Relaxed structures: Sc3AlN4

Biaxial strain was applied to Sc3AlN4 in the (001) plane. Positive strain is tensile. Indices refer to the conventional cell of the ordered crystal (P21/m). On the cubic axes of the simpler crystal in which Al and Sc aren't told apart, (001) is of the type {111}. The atoms and the rest of the lattice relaxed, so that the only stress is the imposed one.

Sc3AlN4 (P21/m), -1.2% biaxial strain in the (001) plane, relaxed in r2SCAN (VASP):
{"group": "P2_1/m", "cell": {"a": 5.337, "b": 3.076, "c": 10.359, "beta": 99.53}, "sites": [["Al", "2e", 0.3777, 0.25, 0.3797], ["N", "2e", 0.0063, 0.25, 0.2571], ["N", "2e", 0.2518, 0.25, 0.9993], ["N", "2e", 0.2698, 0.75, 0.4947], ["N", "2e", 0.4936, 0.75, 0.261], ["Sc", "2e", 0.1262, 0.75, 0.1294], ["Sc", "2e", 0.1292, 0.25, 0.62], ["Sc", "2e", 0.3764, 0.75, 0.8705]]}

Sc3AlN4 (P21/m), -1.2% biaxial strain in the (001) plane, relaxed in PBEsol (VASP):
{"group": "P2_1/m", "cell": {"a": 5.304, "b": 3.059, "c": 10.302, "beta": 99.45}, "sites": [["Al", "2e", 0.3761, 0.25, 0.3787], ["N", "2e", 0.0049, 0.25, 0.2565], ["N", "2e", 0.2516, 0.25, 0.9994], ["N", "2e", 0.268, 0.75, 0.4948], ["N", "2e", 0.4934, 0.75, 0.2602], ["Sc", "2e", 0.1254, 0.75, 0.1288], ["Sc", "2e", 0.1298, 0.25, 0.6199], ["Sc", "2e", 0.3764, 0.75, 0.8706]]}

Sc3AlN4 (P21/m), -2.4% biaxial strain in the (001) plane, relaxed in r2SCAN (VASP):
{"group": "P2_1/m", "cell": {"a": 5.272, "b": 3.038, "c": 10.403, "beta": 99.38}, "sites": [["Al", "2e", 0.3768, 0.25, 0.3794], ["N", "2e", 0.0067, 0.25, 0.2571], ["N", "2e", 0.2517, 0.25, 0.9992], ["N", "2e", 0.2694, 0.75, 0.4944], ["N", "2e", 0.4934, 0.75, 0.2614], ["Sc", "2e", 0.1259, 0.75, 0.1291], ["Sc", "2e", 0.1288, 0.25, 0.6197], ["Sc", "2e", 0.3761, 0.75, 0.8701]]}

Sc3AlN4 (P21/m), -2.4% biaxial strain in the (001) plane, relaxed in PBEsol (VASP):
{"group": "P2_1/m", "cell": {"a": 5.239, "b": 3.022, "c": 10.35, "beta": 99.29}, "sites": [["Al", "2e", 0.3755, 0.25, 0.3784], ["N", "2e", 0.0052, 0.25, 0.2565], ["N", "2e", 0.2515, 0.25, 0.9992], ["N", "2e", 0.2678, 0.75, 0.4945], ["N", "2e", 0.4932, 0.75, 0.2606], ["Sc", "2e", 0.1252, 0.75, 0.1285], ["Sc", "2e", 0.1293, 0.25, 0.6197], ["Sc", "2e", 0.3762, 0.75, 0.8702]]}

Sc3AlN4 (P21/m), -3.6% biaxial strain in the (001) plane, relaxed in r2SCAN (VASP):
{"group": "P2_1/m", "cell": {"a": 5.207, "b": 3.001, "c": 10.448, "beta": 99.22}, "sites": [["Al", "2e", 0.3761, 0.25, 0.3791], ["N", "2e", 0.0069, 0.25, 0.2572], ["N", "2e", 0.2517, 0.25, 0.999], ["N", "2e", 0.269, 0.75, 0.494], ["N", "2e", 0.4932, 0.75, 0.2618], ["Sc", "2e", 0.1257, 0.75, 0.1288], ["Sc", "2e", 0.1285, 0.25, 0.6194], ["Sc", "2e", 0.3759, 0.75, 0.8697]]}

Sc3AlN4 (P21/m), -3.6% biaxial strain in the (001) plane, relaxed in PBEsol (VASP):
{"group": "P2_1/m", "cell": {"a": 5.175, "b": 2.985, "c": 10.4, "beta": 99.14}, "sites": [["Al", "2e", 0.375, 0.25, 0.3782], ["N", "2e", 0.0056, 0.25, 0.2566], ["N", "2e", 0.2515, 0.25, 0.9991], ["N", "2e", 0.2676, 0.75, 0.4942], ["N", "2e", 0.4931, 0.75, 0.2609], ["Sc", "2e", 0.125, 0.75, 0.1282], ["Sc", "2e", 0.1288, 0.25, 0.6195], ["Sc", "2e", 0.3759, 0.75, 0.8698]]}

Sc3AlN4 (P21/m), -3.6% biaxial strain in the (001) plane, other dimensions held, relaxed in r2SCAN (VASP):
{"group": "P2_1/m", "cell": {"a": 5.207, "b": 3.001, "c": 10.305, "beta": 99.35}, "sites": [["Al", "2e", 0.3764, 0.25, 0.3791], ["N", "2e", 0.0075, 0.25, 0.2575], ["N", "2e", 0.2517, 0.25, 0.999], ["N", "2e", 0.2697, 0.75, 0.4942], ["N", "2e", 0.4933, 0.75, 0.2618], ["Sc", "2e", 0.1259, 0.75, 0.1289], ["Sc", "2e", 0.1285, 0.25, 0.6192], ["Sc", "2e", 0.3759, 0.75, 0.8697]]}

Sc3AlN4 (P21/m), -3.6% biaxial strain in the (001) plane, other dimensions held, relaxed in PBEsol (VASP):
{"group": "P2_1/m", "cell": {"a": 5.175, "b": 2.985, "c": 10.244, "beta": 99.27}, "sites": [["Al", "2e", 0.3754, 0.25, 0.3782], ["N", "2e", 0.0061, 0.25, 0.2569], ["N", "2e", 0.2516, 0.25, 0.9991], ["N", "2e", 0.2683, 0.75, 0.4944], ["N", "2e", 0.4932, 0.75, 0.2609], ["Sc", "2e", 0.1253, 0.75, 0.1284], ["Sc", "2e", 0.1289, 0.25, 0.6193], ["Sc", "2e", 0.376, 0.75, 0.8698]]}
